Relaxed structures: C5H4N2O3Te2

In C5H4N2O3Te2, every N atom was replaced by P, As or Sb. Each began in the structure of C5H4N2O3Te2, and the atoms and the lattice relaxed within its symmetry.

C5H4N2O3Te2 (P-1), relaxed in rVV10 (VASP) (doubtful):
{"group": "P-1", "cell": {"a": 6.35, "b": 8.196, "c": 9.564, "alpha": 105.89, "beta": 96.17, "gamma": 112.3}, "sites": [["C", "2i", 0.0006, 0.4363, 0.7202], ["C", "2i", 0.013, 0.258, 0.6354], ["C", "2i", 0.1384, 0.6185, 0.7391], ["C", "2i", 0.2449, 0.3622, 0.087], ["C", "2i", 0.3448, 0.6973, 0.6753], ["H", "2i", 0.1606, 0.1307, 0.4891], ["H", "2i", 0.2652, 0.3773, 0.5305], ["H", "2i", 0.3581, 0.06, 0.2856], ["H", "2i", 0.4729, 0.0737, 0.13], ["N", "2i", 0.1623, 0.2567, 0.5481], ["N", "2i", 0.4934, 0.1257, 0.2423], ["O", "2i", 0.1295, 0.8935, 0.3515], ["O", "2i", 0.3635, 0.6146, 0.5495], ["O", "2i", 0.3656, 0.3102, 0.0111], ["Te", "2i", 0.0445, 0.8363, 0.8515], ["Te", "2i", 0.2946, 0.6487, 0.1843]]}

C5H4N2O3Te2 (P-1), relaxed in LDA (our DFT code):
{"group": "P-1", "cell": {"a": 6.097, "b": 7.91, "c": 9.564, "alpha": 106.01, "beta": 96.37, "gamma": 111.41}, "sites": [["C", "2i", 0.0038, 0.2531, 0.6309], ["C", "2i", 0.0057, 0.5653, 0.2795], ["C", "2i", 0.1364, 0.6206, 0.7414], ["C", "2i", 0.2491, 0.3589, 0.0849], ["C", "2i", 0.344, 0.7002, 0.6762], ["H", "2i", 0.1422, 0.1231, 0.4717], ["H", "2i", 0.2441, 0.3847, 0.5216], ["H", "2i", 0.3538, 0.0487, 0.2876], ["H", "2i", 0.4751, 0.0645, 0.1305], ["N", "2i", 0.1409, 0.2535, 0.5346], ["N", "2i", 0.4917, 0.1208, 0.243], ["O", "2i", 0.1301, 0.9006, 0.351], ["O", "2i", 0.3617, 0.6146, 0.5515], ["O", "2i", 0.3751, 0.3063, 0.0106], ["Te", "2i", 0.0438, 0.8408, 0.858], ["Te", "2i", 0.2967, 0.6477, 0.1805]]}

C5H4N2O3Te2 (P-1), relaxed in HSE06+D3(BJ) (our DFT code):
{"group": "P-1", "cell": {"a": 6.307, "b": 8.147, "c": 9.721, "alpha": 68.64, "beta": 84.86, "gamma": 68.02}, "sites": [["C", "2i", 0.1254, 0.6335, 0.0876], ["C", "2i", 0.2439, 0.7452, 0.6367], ["C", "2i", 0.3503, 0.3058, 0.6764], ["C", "2i", 0.4342, 0.5671, 0.7227], ["C", "2i", 0.4776, 0.3854, 0.7414], ["H", "2i", 0.0177, 0.1324, 0.5166], ["H", "2i", 0.1322, 0.6221, 0.5256], ["H", "2i", 0.2878, 0.064, 0.7202], ["H", "2i", 0.3834, 0.0844, 0.8719], ["N", "2i", 0.1069, 0.7438, 0.5432], ["N", "2i", 0.3565, 0.132, 0.7615], ["O", "2i", 0.0461, 0.315, 0.9858], ["O", "2i", 0.2265, 0.8934, 0.6552], ["O", "2i", 0.2606, 0.3847, 0.5511], ["Te", "2i", 0.2205, 0.8287, 0.1444], ["Te", "2i", 0.358, 0.3503, 0.1813]]}

C5H4P2O3Te2 (P-1), relaxed in LDA (our DFT code):
{"group": "P-1", "cell": {"a": 7.688, "b": 7.763, "c": 7.895, "alpha": 89.86, "beta": 69.85, "gamma": 86.2}, "sites": [["C", "2i", 0.0091, 0.6654, 0.7133], ["C", "2i", 0.0125, 0.2678, 0.452], ["C", "2i", 0.1125, 0.7485, 0.3782], ["C", "2i", 0.2455, 0.0912, 0.6431], ["C", "2i", 0.3123, 0.7193, 0.3257], ["H", "2i", 0.127, 0.4921, 0.9033], ["H", "2i", 0.3058, 0.4608, 0.6235], ["H", "2i", 0.4111, 0.3892, 0.9175], ["H", "2i", 0.4578, 0.1189, 0.897], ["O", "2i", 0.1356, 0.327, 0.1514], ["O", "2i", 0.3596, 0.0109, 0.689], ["O", "2i", 0.3912, 0.6837, 0.4329], ["P", "2i", 0.2223, 0.5966, 0.7536], ["P", "2i", 0.4457, 0.7368, 0.078], ["Te", "2i", 0.0329, 0.8406, 0.1663], ["Te", "2i", 0.2945, 0.1914, 0.3783]]}

C5H4P2O3Te2 (P-1), relaxed in HSE06+D3(BJ) (our DFT code):
{"group": "P-1", "cell": {"a": 7.914, "b": 7.969, "c": 8.203, "alpha": 88.42, "beta": 68.8, "gamma": 85.31}, "sites": [["C", "2i", 0.0096, 0.6661, 0.7049], ["C", "2i", 0.0101, 0.2648, 0.4582], ["C", "2i", 0.1129, 0.7535, 0.3779], ["C", "2i", 0.2388, 0.0921, 0.646], ["C", "2i", 0.3124, 0.7239, 0.3232], ["H", "2i", 0.1252, 0.4905, 0.8835], ["H", "2i", 0.2972, 0.4729, 0.6183], ["H", "2i", 0.4186, 0.3886, 0.9116], ["H", "2i", 0.4623, 0.1272, 0.905], ["O", "2i", 0.1324, 0.3327, 0.1672], ["O", "2i", 0.3496, 0.0158, 0.6915], ["O", "2i", 0.3893, 0.6963, 0.4251], ["P", "2i", 0.2184, 0.5988, 0.7466], ["P", "2i", 0.4446, 0.7332, 0.0801], ["Te", "2i", 0.0357, 0.8457, 0.1725], ["Te", "2i", 0.2879, 0.1914, 0.3893]]}
